Relaxed structures: KAuC2

Biaxial strain was applied to KAuC2 in the (001) plane. Positive strain is tensile. The atoms and the rest of the lattice relaxed, so that the only stress is the imposed one.

KAuC2 (P42/mmc), relaxed in r2SCAN (our DFT code):
{"group": "P4_2/mmc", "cell": {"a": 5.151, "c": 7.44}, "sites": [["Au", "2b", 0.5, 0.5, 0], ["C", "4k", 0.1201, 0.5, 0.5], ["K", "2e", 0, 0, 0.25]]}

KAuC2 (P42/mmc), relaxed in WC (GPAW):
{"group": "P4_2/mmc", "cell": {"a": 5.172, "c": 7.375}, "sites": [["Au", "2b", 0.5, 0.5, 0], ["C", "4k", 0.1201, 0.5, 0.5], ["K", "2e", 0, 0, 0.25]]}

KAuC2 (P42/mmc), relaxed in r2SCAN+rVV10 (our DFT code):
{"group": "P4_2/mmc", "cell": {"a": 5.144, "c": 7.13}, "sites": [["Au", "2b", 0.5, 0.5, 0], ["C", "4k", 0.1203, 0.5, 0.5], ["K", "2e", 0, 0, 0.25]]}

KAuC2 (P42/mmc), -2.4% biaxial strain in the (001) plane, relaxed in r2SCAN (our DFT code):
{"group": "P4_2/mmc", "cell": {"a": 5.027, "c": 7.57}, "sites": [["Au", "2b", 0.5, 0.5, 0], ["C", "4k", 0.1218, 0.5, 0.5], ["K", "2e", 0, 0, 0.25]]}

KAuC2 (P42/mmc), -2.4% biaxial strain in the (001) plane, relaxed in PBEsol (our DFT code):
{"group": "P4_2/mmc", "cell": {"a": 5.014, "c": 7.521}, "sites": [["Au", "2b", 0.5, 0.5, 0], ["C", "4k", 0.1228, 0.5, 0.5], ["K", "2e", 0, 0, 0.25]]}

KAuC2 (P42/mmc), -2.4% biaxial strain in the (001) plane, relaxed in WC (GPAW):
{"group": "P4_2/mmc", "cell": {"a": 5.048, "c": 7.5}, "sites": [["Au", "2b", 0.5, 0.5, 0], ["C", "4k", 0.1217, 0.5, 0.5], ["K", "2e", 0, 0, 0.25]]}

KAuC2 (P42/mmc), -2.4% biaxial strain in the (001) plane, relaxed in r2SCAN+rVV10 (our DFT code):
{"group": "P4_2/mmc", "cell": {"a": 5.02, "c": 7.269}, "sites": [["Au", "2b", 0.5, 0.5, 0], ["C", "4k", 0.1219, 0.5, 0.5], ["K", "2e", 0, 0, 0.25]]}

KAuC2 (P42/mmc), -1.2% biaxial strain in the (001) plane, relaxed in r2SCAN (our DFT code):
{"group": "P4_2/mmc", "cell": {"a": 5.089, "c": 7.504}, "sites": [["Au", "2b", 0.5, 0.5, 0], ["C", "4k", 0.121, 0.5, 0.5], ["K", "2e", 0, 0, 0.25]]}

KAuC2 (P42/mmc), -1.2% biaxial strain in the (001) plane, relaxed in PBEsol (our DFT code):
{"group": "P4_2/mmc", "cell": {"a": 5.076, "c": 7.456}, "sites": [["Au", "2b", 0.5, 0.5, 0], ["C", "4k", 0.122, 0.5, 0.5], ["K", "2e", 0, 0, 0.25]]}

KAuC2 (P42/mmc), -1.2% biaxial strain in the (001) plane, relaxed in WC (GPAW):
{"group": "P4_2/mmc", "cell": {"a": 5.11, "c": 7.436}, "sites": [["Au", "2b", 0.5, 0.5, 0], ["C", "4k", 0.1209, 0.5, 0.5], ["K", "2e", 0, 0, 0.25]]}

KAuC2 (P42/mmc), -1.2% biaxial strain in the (001) plane, relaxed in r2SCAN+rVV10 (our DFT code):
{"group": "P4_2/mmc", "cell": {"a": 5.082, "c": 7.198}, "sites": [["Au", "2b", 0.5, 0.5, 0], ["C", "4k", 0.1211, 0.5, 0.5], ["K", "2e", 0, 0, 0.25]]}

KAuC2 (P42/mmc), +1.2% biaxial strain in the (001) plane, relaxed in r2SCAN (our DFT code):
{"group": "P4_2/mmc", "cell": {"a": 5.213, "c": 7.378}, "sites": [["Au", "2b", 0.5, 0.5, 0], ["C", "4k", 0.1193, 0.5, 0.5], ["K", "2e", 0, 0, 0.25]]}

KAuC2 (P42/mmc), +1.2% biaxial strain in the (001) plane, relaxed in PBEsol (our DFT code):
{"group": "P4_2/mmc", "cell": {"a": 5.199, "c": 7.329}, "sites": [["Au", "2b", 0.5, 0.5, 0], ["C", "4k", 0.1203, 0.5, 0.5], ["K", "2e", 0, 0, 0.25]]}

KAuC2 (P42/mmc), +1.2% biaxial strain in the (001) plane, relaxed in WC (GPAW):
{"group": "P4_2/mmc", "cell": {"a": 5.235, "c": 7.315}, "sites": [["Au", "2b", 0.5, 0.5, 0], ["C", "4k", 0.1193, 0.5, 0.5], ["K", "2e", 0, 0, 0.25]]}

KAuC2 (P42/mmc), +1.2% biaxial strain in the (001) plane, relaxed in r2SCAN+rVV10 (our DFT code):
{"group": "P4_2/mmc", "cell": {"a": 5.206, "c": 7.064}, "sites": [["Au", "2b", 0.5, 0.5, 0], ["C", "4k", 0.1194, 0.5, 0.5], ["K", "2e", 0, 0, 0.25]]}

KAuC2 (P42/mmc), +2.4% biaxial strain in the (001) plane, relaxed in r2SCAN (our DFT code):
{"group": "P4_2/mmc", "cell": {"a": 5.275, "c": 7.317}, "sites": [["Au", "2b", 0.5, 0.5, 0], ["C", "4k", 0.1183, 0.5, 0.5], ["K", "2e", 0, 0, 0.25]]}

KAuC2 (P42/mmc), +2.4% biaxial strain in the (001) plane, relaxed in PBEsol (our DFT code):
{"group": "P4_2/mmc", "cell": {"a": 5.261, "c": 7.268}, "sites": [["Au", "2b", 0.5, 0.5, 0], ["C", "4k", 0.1194, 0.5, 0.5], ["K", "2e", 0, 0, 0.25]]}

KAuC2 (P42/mmc), +2.4% biaxial strain in the (001) plane, relaxed in WC (GPAW):
{"group": "P4_2/mmc", "cell": {"a": 5.297, "c": 7.257}, "sites": [["Au", "2b", 0.5, 0.5, 0], ["C", "4k", 0.1184, 0.5, 0.5], ["K", "2e", 0, 0, 0.25]]}

KAuC2 (P42/mmc), +2.4% biaxial strain in the (001) plane, relaxed in r2SCAN+rVV10 (our DFT code):
{"group": "P4_2/mmc", "cell": {"a": 5.267, "c": 7.002}, "sites": [["Au", "2b", 0.5, 0.5, 0], ["C", "4k", 0.1185, 0.5, 0.5], ["K", "2e", 0, 0, 0.25]]}

KAuC2 (P42/mmc), +2.4% biaxial strain in the (001) plane, other dimensions held, relaxed in r2SCAN (our DFT code):
{"group": "P4_2/mmc", "cell": {"a": 5.275, "c": 7.44}, "sites": [["Au", "2b", 0.5, 0.5, 0], ["C", "4k", 0.1184, 0.5, 0.5], ["K", "2e", 0, 0, 0.25]]}

KAuC2 (P42/mmc), +2.4% biaxial strain in the (001) plane, other dimensions held, relaxed in PBEsol (our DFT code):
{"group": "P4_2/mmc", "cell": {"a": 5.261, "c": 7.392}, "sites": [["Au", "2b", 0.5, 0.5, 0], ["C", "4k", 0.1195, 0.5, 0.5], ["K", "2e", 0, 0, 0.25]]}

KAuC2 (P42/mmc), +2.4% biaxial strain in the (001) plane, other dimensions held, relaxed in WC (GPAW):
{"group": "P4_2/mmc", "cell": {"a": 5.297, "c": 7.377}, "sites": [["Au", "2b", 0.5, 0.5, 0], ["C", "4k", 0.1184, 0.5, 0.5], ["K", "2e", 0, 0, 0.25]]}

KAuC2 (P42/mmc), +2.4% biaxial strain in the (001) plane, other dimensions held, relaxed in r2SCAN+rVV10 (our DFT code):
{"group": "P4_2/mmc", "cell": {"a": 5.267, "c": 7.13}, "sites": [["Au", "2b", 0.5, 0.5, 0], ["C", "4k", 0.1185, 0.5, 0.5], ["K", "2e", 0, 0, 0.25]]}
